Crystal record: V4PbO8 (C2/m)

The starting structure is that of CaNi4O8 (R-3m), with Ni replaced by V, and Ca replaced by Pb.

Method
VASP relaxed the atoms and the lattice in PBE+U, with PBE PAW potentials (O, V_pv, Pb_d), a 520 eV cutoff, Gaussian smearing of 0.05 eV, U = 3.25 eV on V d and 5×5×5 k-points along the computed cell's own vectors. r2SCAN was run once at that geometry, with no U, from the same starting spins. The spins are collinear and spin–orbit coupling is left out, so no moment has an orbital part. An atom's moment is the part within a sphere round it, so the atoms' moments needn't add up to the cell's. In a test, such moments on V to Ni lay typically 0.2 to 0.4 μB from measured ordered moments. In a test, a search of spin orders like the one below ended with antiparallel spins for three in four known antiferromagnets, and with parallel ones for seven in eight ferromagnets.

Computing times, on virtual CPUs of a shared Intel Xeon server
Method | k-points | Work | Runs | Total CPU time
PBE+U (VASP) | 5×5×5 | 1 cell of 13 atoms, relaxed | 15 | 12 h
r2SCAN (VASP) | 5×5×5 | 1 cell of 13 atoms, fixed geometry | 1 | 70 min
A total includes any relaxation, mostly from another method's geometry, and further runs for band edges, spin states, other properties or references, whose cells and meshes can differ.

A machine-learned potential finds that the relaxed structure, once disturbed, distorts and gains about 8 meV per atom or more. The PBE+U formation energy is against the pure elements, each relaxed by the same method but with no U on V. It includes the fitted corrections of Wang et al. (2021) that the Materials Project uses: −0.687 eV for each O and −1.700 eV for each V. In a test on known compounds, such values lay typically 0.05 eV per atom from measured enthalpies, and over 0.18 in one case of ten. It doesn't show whether the crystal is stable against other compounds.

Structure
The crystal is monoclinic (C2/m). Its 13-atom cell in extended XYZ format, in Å:
13
Lattice="3.0006 1.6902 6.0545 -3.0525 1.7624 6.0595 0.0366 -3.4437 6.0545" pbc="T T T"
O -0.113 0.065 5.083
O 0.097 -0.056 13.086
O 1.466 -0.847 11.042
O -0.016 -1.679 7.086
O -1.482 0.855 7.127
O 1.446 0.854 7.086
O -1.461 -0.845 11.083
O 0.001 1.688 11.083
V 0 0 0
V 1.519 -0.877 6.055
V -1.508 -0.841 6.057
V -0.026 1.726 6.057
Pb -0.008 0.004 9.084

Spin moments in μB, in the same order of atoms:
PBE+U: 0.05 0.05 −0.01 −0.01 −0.01 −0.01 −0.01 −0.01 1.85 1.86 −0.95 −0.95 0.00
r2SCAN: 0.07 0.07 0.00 −0.02 0.00 −0.02 −0.02 −0.02 1.74 1.71 −0.96 −0.96 0.00

Results
Net spin moment of the 13-atom cell: PBE+U gives 2.00 μB, r2SCAN gives 1.75 μB
Formation energy: PBE+U gives −2.303 eV/atom
Volume: PBE+U gives 14.58 Å³ per atom

In PBE+U the state given has antiparallel spins that don't cancel, and a gap at the computed k-points. Its spins started with sizes of 3 μB on V. The crystal was first relaxed from a start with parallel spins, and two other patterns of signs were then tried at that geometry. The lower lay 22 meV per atom of V below the first state, so it was relaxed in its turn and is the one given. The first had parallel spins, with a net moment of 6.00 μB for this cell. An order that wasn't tried may lie lower. The relaxation kept the symmetry of the atoms and their starting spins. Any distortions of under 0.02 Å were then averaged out. The crystal started in the space group R-3m and ended in C2/m. That change may belong to this one state at 0 K, and need not be seen in a sample.